Relaxed structures: CsMn2P2

In CsMn2P2, every Mn atom was replaced by Sc, Ti, V or W. Each began in the structure of CsMn2P2, and the atoms and the lattice relaxed within its symmetry.

CsW2P2 (I4/mmm), unstable to distortion according to a learned potential, relaxed in PBEsol (Quantum ESPRESSO):
{"group": "I4/mmm", "cell": {"a": 3.759, "c": 15.767}, "sites": [["Cs", "2a", 0, 0, 0], ["P", "4e", 0, 0, 0.3556], ["W", "4d", 0, 0.5, 0.25]]}

CsTi2P2 (I4/mmm), held on the lattice of CsMn2P2, relaxed in PBEsol (Quantum ESPRESSO):
{"group": "I4/mmm", "cell": {"a": 3.749, "c": 14.447}, "sites": [["Cs", "2a", 0, 0, 0], ["P", "4e", 0, 0, 0.3518], ["Ti", "4d", 0, 0.5, 0.25]]}
